Relaxed structures: TiPtSi

In TiPtSi, every Pt atom was replaced by Co, Ni or Pd. Each began in the structure of TiPtSi, and the atoms and the lattice relaxed within its symmetry.

TiPtSi (Pnma), relaxed in PBEsol (VASP):
{"group": "Pnma", "cell": {"a": 6.302, "b": 3.779, "c": 7.327}, "sites": [["Pt", "4c", 0.148, 0.25, 0.4356], ["Si", "4c", 0.2433, 0.75, 0.6242], ["Ti", "4c", 0.0278, 0.25, 0.8249]]}

TiPtSi (Pnma), relaxed in TM (VASP):
{"group": "Pnma", "cell": {"a": 6.303, "b": 3.778, "c": 7.345}, "sites": [["Pt", "4c", 0.1471, 0.25, 0.4358], ["Si", "4c", 0.2435, 0.75, 0.6248], ["Ti", "4c", 0.0283, 0.25, 0.8246]]}

TiCoSi (Pnma), relaxed in PBEsol (VASP):
{"group": "Pnma", "cell": {"a": 6.056, "b": 3.675, "c": 6.812}, "sites": [["Co", "4c", 0.1454, 0.25, 0.4344], ["Si", "4c", 0.2269, 0.75, 0.6133], ["Ti", "4c", 0.0146, 0.25, 0.808]]}

TiCoSi (Pnma), relaxed in LDA (Quantum ESPRESSO):
{"group": "Pnma", "cell": {"a": 6.006, "b": 3.643, "c": 6.746}, "sites": [["Co", "4c", 0.145, 0.25, 0.4343], ["Si", "4c", 0.227, 0.75, 0.6131], ["Ti", "4c", 0.0144, 0.25, 0.8078]]}

TiNiSi (Pnma), relaxed in PBEsol (VASP):
{"group": "Pnma", "cell": {"a": 6.093, "b": 3.626, "c": 6.953}, "sites": [["Ni", "4c", 0.1408, 0.25, 0.4401], ["Si", "4c", 0.234, 0.75, 0.6221], ["Ti", "4c", 0.0229, 0.25, 0.8188]]}

TiNiSi (Pnma), relaxed in LDA (Quantum ESPRESSO):
{"group": "Pnma", "cell": {"a": 6.041, "b": 3.593, "c": 6.891}, "sites": [["Ni", "4c", 0.1407, 0.25, 0.4401], ["Si", "4c", 0.234, 0.75, 0.622], ["Ti", "4c", 0.0229, 0.25, 0.8187]]}

TiPdSi (Pnma), relaxed in TM (VASP):
{"group": "Pnma", "cell": {"a": 6.296, "b": 3.753, "c": 7.387}, "sites": [["Pd", "4c", 0.1452, 0.25, 0.4384], ["Si", "4c", 0.2457, 0.75, 0.6266], ["Ti", "4c", 0.0302, 0.25, 0.823]]}

TiNiSi (Pnma), held on the lattice of TiPtSi, relaxed in PBEsol (VASP):
{"group": "Pnma", "cell": {"a": 6.3, "b": 3.78, "c": 7.327}, "sites": [["Ni", "4c", 0.1397, 0.25, 0.4397], ["Si", "4c", 0.2332, 0.75, 0.6202], ["Ti", "4c", 0.0232, 0.25, 0.8172]]}

TiNiSi (Pnma), held on the lattice of TiPtSi, relaxed in LDA (Quantum ESPRESSO):
{"group": "Pnma", "cell": {"a": 6.254, "b": 3.751, "c": 7.275}, "sites": [["Ni", "4c", 0.1396, 0.25, 0.4397], ["Si", "4c", 0.233, 0.75, 0.6198], ["Ti", "4c", 0.0231, 0.25, 0.8169]]}
